Relaxed structures: Nb5Mn4Ru

In Nb5Mn4Ru, every Nb atom was replaced by Zr or Hf. Each began in the structure of Nb5Mn4Ru, and the atoms and the lattice relaxed within its symmetry.

Zr5Mn4Ru (P4/mmm), held on the lattice of Nb5Mn4Ru, spin-polarized, relaxed in PBEsol (VASP):
{"group": "P4/mmm", "cell": {"a": 3.045, "c": 15.285}, "sites": [["Mn", "2h", 0.5, 0.5, 0.0984], ["Mn", "2h", 0.5, 0.5, 0.2969], ["Ru", "1d", 0.5, 0.5, 0.5], ["Zr", "1a", 0, 0, 0], ["Zr", "2g", 0, 0, 0.1978], ["Zr", "2g", 0, 0, 0.3945]]}
